Relaxed structures: Ti5Al11

A uniaxial stress strained Ti5Al11 along [110]. Positive strain is tensile. The atoms and the rest of the lattice relaxed, so that the only stress is the imposed one.

Ti5Al11 (P4mm), relaxed in r2SCAN (VASP):
{"group": "P4mm", "cell": {"a": 3.905, "c": 16.424}, "sites": [["Al", "1a", 0, 0, 0.7412], ["Al", "1b", 0.5, 0.5, 0.2425], ["Al", "1b", 0.5, 0.5, 0.9925], ["Al", "2c", 0, 0.5, 0.1183], ["Al", "2c", 0, 0.5, 0.3662], ["Al", "2c", 0, 0.5, 0.615], ["Al", "2c", 0, 0.5, 0.8679], ["Ti", "1a", 0, 0, 0.0003], ["Ti", "1a", 0, 0, 0.2398], ["Ti", "1a", 0, 0, 0.4833], ["Ti", "1b", 0.5, 0.5, 0.4967], ["Ti", "1b", 0.5, 0.5, 0.7377]]}

Ti5Al11 (P4mm), relaxed in BEEF-vdW (VASP):
{"group": "P4mm", "cell": {"a": 3.92, "c": 16.491}, "sites": [["Al", "1a", 0, 0, 0.7408], ["Al", "1b", 0.5, 0.5, 0.2426], ["Al", "1b", 0.5, 0.5, 0.9926], ["Al", "2c", 0, 0.5, 0.1185], ["Al", "2c", 0, 0.5, 0.3666], ["Al", "2c", 0, 0.5, 0.6146], ["Al", "2c", 0, 0.5, 0.8677], ["Ti", "1a", 0, 0, 0.0003], ["Ti", "1a", 0, 0, 0.2401], ["Ti", "1a", 0, 0, 0.4833], ["Ti", "1b", 0.5, 0.5, 0.4967], ["Ti", "1b", 0.5, 0.5, 0.7374]]}

Ti5Al11 (P4mm), +1.2% uniaxial strain along [110], relaxed in r2SCAN (VASP):
{"group": "Cmm2", "cell": {"a": 5.515, "b": 5.589, "c": 16.374}, "sites": [["Al", "2a", 0, 0, 0.7411], ["Al", "2b", 0, 0.5, 0.2426], ["Al", "2b", 0, 0.5, 0.9924], ["Al", "4c", 0.25, 0.25, 0.1185], ["Al", "4c", 0.25, 0.25, 0.3663], ["Al", "4c", 0.25, 0.25, 0.6148], ["Al", "4c", 0.25, 0.25, 0.8679], ["Ti", "2a", 0, 0, 0.0005], ["Ti", "2a", 0, 0, 0.2399], ["Ti", "2a", 0, 0, 0.4831], ["Ti", "2b", 0, 0.5, 0.4969], ["Ti", "2b", 0, 0.5, 0.7375]]}

Ti5Al11 (P4mm), +1.2% uniaxial strain along [110], relaxed in PBEsol (VASP):
{"group": "Cmm2", "cell": {"a": 5.501, "b": 5.575, "c": 16.336}, "sites": [["Al", "2a", 0, 0, 0.7405], ["Al", "2b", 0, 0.5, 0.2431], ["Al", "2b", 0, 0.5, 0.9926], ["Al", "4c", 0.25, 0.25, 0.1188], ["Al", "4c", 0.25, 0.25, 0.3671], ["Al", "4c", 0.25, 0.25, 0.614], ["Al", "4c", 0.25, 0.25, 0.8675], ["Ti", "2a", 0, 0, 0.0006], ["Ti", "2a", 0, 0, 0.2404], ["Ti", "2a", 0, 0, 0.4831], ["Ti", "2b", 0, 0.5, 0.4968], ["Ti", "2b", 0, 0.5, 0.7368]]}

Ti5Al11 (P4mm), +1.2% uniaxial strain along [110], relaxed in BEEF-vdW (VASP):
{"group": "Cmm2", "cell": {"a": 5.536, "b": 5.61, "c": 16.44}, "sites": [["Al", "2a", 0, 0, 0.7408], ["Al", "2b", 0, 0.5, 0.2428], ["Al", "2b", 0, 0.5, 0.9926], ["Al", "4c", 0.25, 0.25, 0.1186], ["Al", "4c", 0.25, 0.25, 0.3667], ["Al", "4c", 0.25, 0.25, 0.6144], ["Al", "4c", 0.25, 0.25, 0.8677], ["Ti", "2a", 0, 0, 0.0005], ["Ti", "2a", 0, 0, 0.2402], ["Ti", "2a", 0, 0, 0.4831], ["Ti", "2b", 0, 0.5, 0.4969], ["Ti", "2b", 0, 0.5, 0.7372]]}

Ti5Al11 (P4mm), +2.4% uniaxial strain along [110], relaxed in r2SCAN (VASP):
{"group": "Cmm2", "cell": {"a": 5.507, "b": 5.655, "c": 16.323}, "sites": [["Al", "2a", 0, 0, 0.7411], ["Al", "2b", 0, 0.5, 0.2427], ["Al", "2b", 0, 0.5, 0.9924], ["Al", "4c", 0.25, 0.25, 0.1186], ["Al", "4c", 0.25, 0.25, 0.3664], ["Al", "4c", 0.25, 0.25, 0.6146], ["Al", "4c", 0.25, 0.25, 0.8678], ["Ti", "2a", 0, 0, 0.0007], ["Ti", "2a", 0, 0, 0.24], ["Ti", "2a", 0, 0, 0.4828], ["Ti", "2b", 0, 0.5, 0.4971], ["Ti", "2b", 0, 0.5, 0.7372]]}

Ti5Al11 (P4mm), +2.4% uniaxial strain along [110], relaxed in PBEsol (VASP):
{"group": "Cmm2", "cell": {"a": 5.493, "b": 5.641, "c": 16.285}, "sites": [["Al", "2a", 0, 0, 0.7404], ["Al", "2b", 0, 0.5, 0.2432], ["Al", "2b", 0, 0.5, 0.9926], ["Al", "4c", 0.25, 0.25, 0.1189], ["Al", "4c", 0.25, 0.25, 0.3672], ["Al", "4c", 0.25, 0.25, 0.6137], ["Al", "4c", 0.25, 0.25, 0.8675], ["Ti", "2a", 0, 0, 0.0008], ["Ti", "2a", 0, 0, 0.2405], ["Ti", "2a", 0, 0, 0.4828], ["Ti", "2b", 0, 0.5, 0.497], ["Ti", "2b", 0, 0.5, 0.7365]]}

Ti5Al11 (P4mm), +2.4% uniaxial strain along [110], relaxed in BEEF-vdW (VASP):
{"group": "Cmm2", "cell": {"a": 5.529, "b": 5.676, "c": 16.388}, "sites": [["Al", "2a", 0, 0, 0.7408], ["Al", "2b", 0, 0.5, 0.2429], ["Al", "2b", 0, 0.5, 0.9925], ["Al", "4c", 0.25, 0.25, 0.1188], ["Al", "4c", 0.25, 0.25, 0.3668], ["Al", "4c", 0.25, 0.25, 0.6142], ["Al", "4c", 0.25, 0.25, 0.8677], ["Ti", "2a", 0, 0, 0.0007], ["Ti", "2a", 0, 0, 0.2403], ["Ti", "2a", 0, 0, 0.4829], ["Ti", "2b", 0, 0.5, 0.497], ["Ti", "2b", 0, 0.5, 0.7369]]}

Ti5Al11 (P4mm), +3.6% uniaxial strain along [110], relaxed in r2SCAN (VASP):
{"group": "Cmm2", "cell": {"a": 5.501, "b": 5.721, "c": 16.271}, "sites": [["Al", "2a", 0, 0, 0.741], ["Al", "2b", 0, 0.5, 0.2428], ["Al", "2b", 0, 0.5, 0.9923], ["Al", "4c", 0.25, 0.25, 0.1187], ["Al", "4c", 0.25, 0.25, 0.3665], ["Al", "4c", 0.25, 0.25, 0.6144], ["Al", "4c", 0.25, 0.25, 0.8678], ["Ti", "2a", 0, 0, 0.0009], ["Ti", "2a", 0, 0, 0.2401], ["Ti", "2a", 0, 0, 0.4825], ["Ti", "2b", 0, 0.5, 0.4972], ["Ti", "2b", 0, 0.5, 0.7369]]}

Ti5Al11 (P4mm), +3.6% uniaxial strain along [110], relaxed in PBEsol (VASP):
{"group": "Cmm2", "cell": {"a": 5.486, "b": 5.707, "c": 16.234}, "sites": [["Al", "2a", 0, 0, 0.7404], ["Al", "2b", 0, 0.5, 0.2433], ["Al", "2b", 0, 0.5, 0.9925], ["Al", "4c", 0.25, 0.25, 0.1191], ["Al", "4c", 0.25, 0.25, 0.3673], ["Al", "4c", 0.25, 0.25, 0.6135], ["Al", "4c", 0.25, 0.25, 0.8675], ["Ti", "2a", 0, 0, 0.0011], ["Ti", "2a", 0, 0, 0.2406], ["Ti", "2a", 0, 0, 0.4826], ["Ti", "2b", 0, 0.5, 0.4971], ["Ti", "2b", 0, 0.5, 0.7362]]}

Ti5Al11 (P4mm), +3.6% uniaxial strain along [110], relaxed in BEEF-vdW (VASP):
{"group": "Cmm2", "cell": {"a": 5.522, "b": 5.743, "c": 16.336}, "sites": [["Al", "2a", 0, 0, 0.7407], ["Al", "2b", 0, 0.5, 0.2429], ["Al", "2b", 0, 0.5, 0.9925], ["Al", "4c", 0.25, 0.25, 0.1189], ["Al", "4c", 0.25, 0.25, 0.3668], ["Al", "4c", 0.25, 0.25, 0.614], ["Al", "4c", 0.25, 0.25, 0.8677], ["Ti", "2a", 0, 0, 0.0009], ["Ti", "2a", 0, 0, 0.2404], ["Ti", "2a", 0, 0, 0.4826], ["Ti", "2b", 0, 0.5, 0.4972], ["Ti", "2b", 0, 0.5, 0.7366]]}

Ti5Al11 (P4mm), +3.6% uniaxial strain along [110], other dimensions held, relaxed in r2SCAN (VASP):
{"group": "Cmm2", "cell": {"a": 5.522, "b": 5.721, "c": 16.426}, "sites": [["Al", "2a", 0, 0, 0.7408], ["Al", "2b", 0, 0.5, 0.2428], ["Al", "2b", 0, 0.5, 0.9925], ["Al", "4c", 0.25, 0.25, 0.1187], ["Al", "4c", 0.25, 0.25, 0.3666], ["Al", "4c", 0.25, 0.25, 0.6143], ["Al", "4c", 0.25, 0.25, 0.8678], ["Ti", "2a", 0, 0, 0.0009], ["Ti", "2a", 0, 0, 0.2401], ["Ti", "2a", 0, 0, 0.4827], ["Ti", "2b", 0, 0.5, 0.4971], ["Ti", "2b", 0, 0.5, 0.7369]]}

Ti5Al11 (P4mm), +3.6% uniaxial strain along [110], other dimensions held, relaxed in PBEsol (VASP):
{"group": "Cmm2", "cell": {"a": 5.509, "b": 5.707, "c": 16.386}, "sites": [["Al", "2a", 0, 0, 0.7402], ["Al", "2b", 0, 0.5, 0.2433], ["Al", "2b", 0, 0.5, 0.9927], ["Al", "4c", 0.25, 0.25, 0.119], ["Al", "4c", 0.25, 0.25, 0.3675], ["Al", "4c", 0.25, 0.25, 0.6134], ["Al", "4c", 0.25, 0.25, 0.8675], ["Ti", "2a", 0, 0, 0.001], ["Ti", "2a", 0, 0, 0.2407], ["Ti", "2a", 0, 0, 0.4827], ["Ti", "2b", 0, 0.5, 0.497], ["Ti", "2b", 0, 0.5, 0.7362]]}

Ti5Al11 (P4mm), +3.6% uniaxial strain along [110], other dimensions held, relaxed in BEEF-vdW (VASP):
{"group": "Cmm2", "cell": {"a": 5.543, "b": 5.743, "c": 16.491}, "sites": [["Al", "2a", 0, 0, 0.7405], ["Al", "2b", 0, 0.5, 0.243], ["Al", "2b", 0, 0.5, 0.9927], ["Al", "4c", 0.25, 0.25, 0.1189], ["Al", "4c", 0.25, 0.25, 0.367], ["Al", "4c", 0.25, 0.25, 0.6139], ["Al", "4c", 0.25, 0.25, 0.8676], ["Ti", "2a", 0, 0, 0.0009], ["Ti", "2a", 0, 0, 0.2404], ["Ti", "2a", 0, 0, 0.4828], ["Ti", "2b", 0, 0.5, 0.497], ["Ti", "2b", 0, 0.5, 0.7366]]}
